Relaxed structures: Hf4TiCN4

One point defect at a time was put into Hf4TiCN4: Hf vacancy; Ti-on-Hf antisite; N interstitial. The perfect cell has 30 atoms. Its lattice was held, and the atoms relaxed.

Hf4TiCN4 (I4/m), relaxed in r2SCAN:
{"group": "I4/m", "cell": {"a": 7.143, "c": 4.474}, "sites": [["C", "2a", 0, 0, 0], ["Hf", "8h", 0.0997, 0.7045, 0], ["N", "8h", 0.1009, 0.7001, 0.5], ["Ti", "2b", 0, 0, 0.5]]}

Hf4TiCN4 (I4/m), relaxed in PBEsol:
{"group": "I4/m", "cell": {"a": 7.095, "c": 4.452}, "sites": [["C", "2a", 0, 0, 0], ["Hf", "8h", 0.1001, 0.7031, 0], ["N", "8h", 0.1004, 0.7019, 0.5], ["Ti", "2b", 0, 0, 0.5]]}

A neutral Hf vacancy in Hf4TiCN4 (I4/m), 30-atom cell, relaxed in r2SCAN:
29
Lattice="-7.143 0 0 0 -7.143 0 3.5715 -3.5715 6.7105" pbc="T T T"
C -0.005 -7.139 0
N -4.295 -5.715 0.003
Hf -6.48 -5.011 0.038
Ti -3.541 -3.592 0.033
N -5.728 -2.843 0.009
Hf -0.734 -2.143 0.038
N -2.846 -1.431 0.001
Hf -2.093 -6.379 0.059
Hf -5.04 -0.696 0.054
N -4.988 -7.886 2.237
Ti -0.059 -7.052 2.237
N -2.145 -6.525 2.237
Hf -4.163 -5.65 2.237
N 0.815 -5.04 2.237
C -3.631 -3.567 2.237
Hf -5.774 -2.918 2.237
N -0.684 -2.021 2.237
Hf -2.833 -1.569 2.237
Hf -0.734 -9.286 4.436
Hf 2.103 -7.839 4.42
Hf -2.093 -6.379 4.415
Hf 0.663 -5.011 4.435
Ti -3.541 -3.592 4.44
N -2.846 -8.574 4.472
C -0.005 -7.139 4.474
N -4.295 -5.715 4.471
N 1.415 -2.843 4.465
N -1.426 -4.294 4.578
N 2.146 -7.866 6.606

A neutral Hf vacancy in Hf4TiCN4 (I4/m), 30-atom cell, relaxed in PBEsol:
29
Lattice="-7.0949 0 0 0 -7.0949 0 3.5475 -3.5475 6.678" pbc="T T T"
C -0.005 -7.093 0.002
Hf -2.089 -6.338 0.049
N -4.263 -5.664 0.001
Hf -6.431 -4.971 0.037
Ti -3.519 -3.567 0.032
N -5.676 -2.828 0.004
Hf -0.731 -2.135 0.038
N -2.833 -1.432 0
Hf -4.996 -0.696 0.052
N -4.967 -7.823 2.226
Ti -0.052 -7.003 2.226
N -2.117 -6.473 2.226
Hf -4.143 -5.629 2.226
N 0.793 -5.013 2.226
C -3.595 -3.546 2.226
Hf -5.736 -2.893 2.226
N -0.676 -2.009 2.226
Hf -2.811 -1.545 2.226
Hf -0.731 -9.23 4.414
Hf 2.099 -7.791 4.4
C -0.005 -7.093 4.45
Hf -2.089 -6.338 4.403
Hf 0.664 -4.971 4.415
Ti -3.519 -3.567 4.42
N 1.419 -2.828 4.448
N -2.833 -8.527 4.452
N -4.263 -5.664 4.451
N -1.429 -4.26 4.539
N 2.119 -7.808 6.591

A neutral Ti-on-Hf antisite in Hf4TiCN4 (I4/m), 30-atom cell, relaxed in r2SCAN:
30
Lattice="-7.143 0 0 0 -7.143 0 3.5715 -3.5715 6.7105" pbc="T T T"
Hf -2.104 -6.408 0.023
Hf -6.446 -5.021 0.02
N -1.428 -4.289 0.009
Ti -3.545 -3.584 0.023
Hf -0.726 -2.129 0.029
Hf -5.035 -0.712 0.017
N -5.007 -7.865 2.237
Ti -0.024 -7.081 2.237
N -2.133 -6.42 2.237
Hf -4.234 -5.676 2.237
N 0.707 -5.01 2.237
Ti -1.508 -4.282 2.237
C -3.549 -3.576 2.237
Hf -5.688 -2.893 2.237
N -0.712 -2.15 2.237
Hf -2.843 -1.489 2.237
Hf -0.726 -9.272 4.445
N -2.848 -8.571 4.48
Hf 2.108 -7.855 4.457
C 0 -7.145 4.481
Hf -2.104 -6.408 4.451
N -4.298 -5.716 4.479
Hf 0.697 -5.021 4.453
N -1.428 -4.289 4.465
Ti -3.545 -3.584 4.45
N 1.425 -2.848 4.478
N -0.726 -9.288 6.706
N -2.147 -6.419 6.707
N 0.723 -4.999 6.704
C -3.572 -3.574 6.703

A neutral Ti-on-Hf antisite in Hf4TiCN4 (I4/m), 30-atom cell, relaxed in PBEsol:
30
Lattice="-7.0949 0 0 0 -7.0949 0 3.5475 -3.5475 6.678" pbc="T T T"
Hf -2.102 -6.366 0.018
Hf -6.399 -4.98 0.018
N -1.433 -4.258 0.021
Ti -3.524 -3.559 0.018
Hf -0.721 -2.12 0.024
Hf -4.991 -0.71 0.012
N -4.983 -7.809 2.226
Ti -0.021 -7.04 2.226
N -2.106 -6.366 2.226
Hf -4.219 -5.649 2.226
N 0.691 -4.982 2.226
Ti -1.48 -4.26 2.226
C -3.516 -3.554 2.226
Hf -5.657 -2.865 2.226
N -0.708 -2.137 2.226
Hf -2.819 -1.463 2.226
Hf -0.721 -9.215 4.428
Hf 2.104 -7.805 4.44
Hf -2.102 -6.366 4.434
Hf 0.696 -4.98 4.433
N -1.433 -4.258 4.431
Ti -3.524 -3.559 4.434
N -2.833 -8.526 4.457
C -0.001 -7.097 4.456
N -4.265 -5.663 4.457
N 1.43 -2.833 4.456
N -0.717 -9.21 6.673
N -2.117 -6.381 6.674
N 0.714 -4.978 6.673
C -3.548 -3.55 6.674

A neutral N interstitial in Hf4TiCN4 (I4/m), 30-atom cell, relaxed in r2SCAN:
{"group": "I4", "cell": {"a": 7.143, "c": 13.421}, "sites": [["C", "2a", 0, 0, 0.0056], ["C", "2a", 0, 0, 0.3256], ["C", "2a", 0, 0, 0.7122], ["Hf", "8c", 0.1036, 0.2979, 0.6682], ["Hf", "8c", 0.1042, 0.2979, 0.3328], ["Hf", "8c", 0.1044, 0.2983, 0.0006], ["N", "2a", 0, 0, 0.6153], ["N", "8c", 0.099, 0.3044, 0.1665], ["N", "8c", 0.1008, 0.3059, 0.8366], ["N", "8c", 0.1009, 0.3039, 0.4985], ["Ti", "2a", 0, 0, 0.1677], ["Ti", "2a", 0, 0, 0.4778], ["Ti", "2a", 0, 0, 0.8492]]}

A neutral N interstitial in Hf4TiCN4 (I4/m), 30-atom cell, relaxed in PBEsol:
{"group": "I4", "cell": {"a": 7.095, "c": 13.356}, "sites": [["C", "2a", 0, 0, 0.0063], ["C", "2a", 0, 0, 0.3253], ["C", "2a", 0, 0, 0.7126], ["Hf", "8c", 0.1029, 0.2983, 0.6679], ["Hf", "8c", 0.1037, 0.299, 0.0008], ["Hf", "8c", 0.104, 0.299, 0.3327], ["N", "2a", 0, 0, 0.6155], ["N", "8c", 0.0982, 0.3021, 0.1666], ["N", "8c", 0.1005, 0.3016, 0.4982], ["N", "8c", 0.1007, 0.3039, 0.8366], ["Ti", "2a", 0, 0, 0.1673], ["Ti", "2a", 0, 0, 0.4779], ["Ti", "2a", 0, 0, 0.8504]]}
